Relaxed structures: Au2Ag3

Films of Au2Ag3 with (001) faces were cut to different thicknesses. Each has the bulk's composition, and bare surfaces. Indices refer to the conventional cell of the ordered crystal (C2/m). On the cubic axes of the simpler crystal in which Ag and Au aren't told apart, (001) is of the type {210}. The in-plane lattice was held at the bulk's, and all atoms relaxed.

The (001) surface of Au2Ag3 (C2/m), 4.5 Å film, relaxed in r2SCAN:
5
Lattice="4.1254 0 0 -2.0627 4.6099 0 0 0 16.6315" pbc="T T F"
Ag 0 0.87 6.65
Au 2.063 2.682 7.315
Ag 0 4.568 8.316
Au 0 1.845 9.317
Ag 2.063 3.657 9.981

The (001) surface of Au2Ag3 (C2/m), 4.5 Å film, relaxed in PBEsol:
5
Lattice="4.0695 0 0 -2.0347 4.553 0 0 0 16.6315" pbc="T T F"
Ag 0 0.855 6.651
Au 2.035 2.655 7.348
Ag 0 4.512 8.316
Au 0 1.816 9.283
Ag 2.035 3.616 9.981

The (001) surface of Au2Ag3 (C2/m), 9.1 Å film, relaxed in r2SCAN:
10
Lattice="4.1254 0 0 -2.0627 4.6099 0 0 0 21.1751" pbc="T T F"
Ag 0 0.895 6.621
Au 2.063 2.697 7.396
Ag 0 4.497 8.215
Au 0 1.781 9.255
Ag 2.063 3.649 10.148
Ag 2.063 0.836 11.027
Au 0 2.704 11.92
Ag 2.063 4.598 12.96
Au 2.063 1.788 13.779
Ag 0 3.59 14.554

The (001) surface of Au2Ag3 (C2/m), 9.1 Å film, relaxed in PBEsol:
10
Lattice="4.0695 0 0 -2.0347 4.553 0 0 0 21.1751" pbc="T T F"
Ag 0 0.881 6.649
Au 2.035 2.667 7.425
Ag 0 4.451 8.249
Au 0 1.765 9.26
Ag 2.035 3.602 10.15
Ag 2.035 0.828 11.025
Au 0 2.665 11.915
Ag 2.035 4.532 12.927
Au 2.035 1.763 13.75
Ag 0 3.549 14.526

The (001) surface of Au2Ag3 (C2/m), 13.6 Å film, relaxed in r2SCAN:
15
Lattice="4.1254 0 0 -2.0627 4.6099 0 0 0 25.7188" pbc="T T F"
Ag 0 0.866 6.607
Au 2.063 2.676 7.354
Ag 0 4.481 8.21
Au 0 1.769 9.24
Ag 2.063 3.62 10.111
Ag 2.063 0.829 11.033
Au 0 2.683 11.939
Ag 2.063 4.527 12.859
Au 2.063 1.76 13.78
Ag 0 3.614 14.686
Ag 0 0.823 15.608
Au 2.063 2.674 16.479
Ag 0 4.572 17.509
Au 0 1.768 18.365
Ag 2.063 3.578 19.112

The (001) surface of Au2Ag3 (C2/m), 13.6 Å film, relaxed in PBEsol:
15
Lattice="4.0695 0 0 -2.0347 4.553 0 0 0 25.7188" pbc="T T F"
Ag 0 0.857 6.662
Au 2.035 2.65 7.42
Ag 0 4.439 8.271
Au 0 1.753 9.267
Ag 2.035 3.579 10.142
Ag 2.035 0.824 11.052
Au 0 2.65 11.95
Ag 2.035 4.471 12.859
Au 2.035 1.739 13.769
Ag 0 3.564 14.667
Ag 0 0.81 15.576
Au 2.035 2.636 16.451
Ag 0 4.503 17.448
Au 0 1.739 18.299
Ag 2.035 3.531 19.056
